Relaxed structures: HfZrC2

In HfZrC2, every Hf atom was replaced by Ti or Ta. Each began in the structure of HfZrC2, and the atoms and the lattice relaxed within its symmetry.

HfZrC2 (R-3m), relaxed in rev-vdW-DF2 (CP2K):
{"group": "R-3m", "cell": {"a": 3.288, "c": 32.217}, "sites": [["C", "3a", 0, 0, 0], ["C", "3b", 0, 0, 0.5], ["C", "6c", 0, 0, 0.2513], ["Hf", "6c", 0, 0, 0.3745], ["Zr", "6c", 0, 0, 0.1245]]}

TiZrC2 (R-3m), relaxed in PBEsol (Quantum ESPRESSO):
{"group": "R-3m", "cell": {"a": 3.182, "c": 30.991}, "sites": [["C", "3a", 0, 0, 0], ["C", "3b", 0, 0, 0.5], ["C", "6c", 0, 0, 0.2555], ["Ti", "6c", 0, 0, 0.3723], ["Zr", "6c", 0, 0, 0.1223]]}

TiZrC2 (R-3m), relaxed in rev-vdW-DF2 (CP2K):
{"group": "R-3m", "cell": {"a": 3.197, "c": 31.147}, "sites": [["C", "3a", 0, 0, 0], ["C", "3b", 0, 0, 0.5], ["C", "6c", 0, 0, 0.2554], ["Ti", "6c", 0, 0, 0.3723], ["Zr", "6c", 0, 0, 0.1223]]}

TaZrC2 (R-3m), relaxed in rev-vdW-DF2 (CP2K):
{"group": "R-3m", "cell": {"a": 3.224, "c": 31.693}, "sites": [["C", "3a", 0, 0, 0], ["C", "3b", 0, 0, 0.5], ["C", "6c", 0, 0, 0.2544], ["Ta", "6c", 0, 0, 0.3734], ["Zr", "6c", 0, 0, 0.1237]]}

TaZrC2 (R-3m), held on the lattice of HfZrC2, relaxed in PBEsol (Quantum ESPRESSO):
{"group": "R-3m", "cell": {"a": 3.281, "c": 32.145}, "sites": [["C", "3a", 0, 0, 0], ["C", "3b", 0, 0, 0.5], ["C", "6c", 0, 0, 0.2545], ["Ta", "6c", 0, 0, 0.3732], ["Zr", "6c", 0, 0, 0.1237]]}

TaZrC2 (R-3m), held on the lattice of HfZrC2, relaxed in rev-vdW-DF2 (CP2K):
{"group": "R-3m", "cell": {"a": 3.288, "c": 32.217}, "sites": [["C", "3a", 0, 0, 0], ["C", "3b", 0, 0, 0.5], ["C", "6c", 0, 0, 0.2547], ["Ta", "6c", 0, 0, 0.3733], ["Zr", "6c", 0, 0, 0.1237]]}
